Relaxed structures: Hf2N2S

The crystal structure of Hf2N2S was changed from P63/mmc to P-3m1 or Immm. The composition was held, and the atoms and the lattice relaxed within each structure's symmetry.

Hf2N2S (P63/mmc), relaxed in r2SCAN (VASP):
{"group": "P6_3/mmc", "cell": {"a": 3.571, "c": 12.753}, "sites": [["Hf", "4f", "1/3", "2/3", 0.102], ["N", "4f", "1/3", "2/3", 0.5678], ["S", "2b", 0, 0, 0.25]]}

Hf2N2S (P-3m1), relaxed in r2SCAN (VASP):
{"group": "P-3m1", "cell": {"a": 3.569, "c": 6.4}, "sites": [["Hf", "2d", "1/3", "2/3", 0.2968], ["N", "2d", "1/3", "2/3", 0.6342], ["S", "1a", 0, 0, 0]]}

Hf2N2S (Immm), relaxed in r2SCAN (VASP):
{"group": "Immm", "cell": {"a": 3.495, "b": 4.119, "c": 11.417}, "sites": [["Hf", "4i", 0, 0, 0.1742], ["N", "4j", 0, 0.5, 0.2213], ["S", "2b", 0, 0.5, 0.5]]}
